HgZn3Se4 (P3m1)

This crystal was derived from HgZn3Te4 (P3m1; itself made from ZnTe by substitution) by replacing Te by Se.

VASP relaxed the cell in PBE, with PBE PAW potentials (Zn, Se, Hg), a 450 eV cutoff, Gaussian smearing of 0.02 eV. That geometry also served for the hybrid HSE06@PBE (GPAW). A copy was also relaxed with the machine-learned potential PET-OMat-S+D3(BJ) and r2SCAN (GPAW).

Computing times, on virtual CPUs of a shared server
Method | k-points | One run
PBE (VASP) | 8×8×2 | not given
r2SCAN (GPAW) | 8×8×2 | 12 min on 8 CPUs
HSE06@PBE (GPAW) | 4×4×1 | 1.9 min on 2 CPUs
PET-OMat-S+D3(BJ) | n/a | under 1 s on 1 CPU
One run is the wall time to compute the 8-atom cell from scratch, at fixed geometry with those k-points, plus any analysis of its bands, orbitals and charges, which differs between methods.

Spin-orbit coupling is left out of the properties listed below, though the crystal holds Hg.

Property | PBE | HSE06@PBE | PET-OMat-S+D3(BJ) | r2SCAN
Band gap (eV) | 0.15 | 0.98 | n/a | 0.72
Formation energy (eV/atom) | −0.552 | n/a | −0.505 | n/a
Volume per atom (Å³) | 25.30 | n/a | 24.28 | 24.28
Bulk modulus (GPa) | 52 | n/a | 57 | 60
Shear modulus (GPa) | 21 | n/a | 22 | 24
Debye temperature from elasticity (K) | 217 | n/a | 219 | 228

The PBE gap is so narrow that the bands may be crossed or inverted.

At 0 K, PBE finds no imaginary vibration at the zone centre, though PET-OMat-S+D3(BJ) finds a vibration that is very soft or unstable.

Trigonal, P3m1 (No. 156), with a = 4.133 Å, c = 13.683 Å
Zn 1c (2/3, 1/3, 0.2592), 1b (1/3, 2/3, 0.5000), 1c (2/3, 1/3, 0.7396)
Se 1b (1/3, 2/3, 0.2013), 1c (2/3, 1/3, 0.4412), 1b (1/3, 2/3, 0.6818), 1c (2/3, 1/3, 0.9209)
Hg 1b (1/3, 2/3, 0.0061)

Zn has 4 Se at 2.48 to 2.52 Å; Hg has 4 Se at 2.66 to 2.67 Å.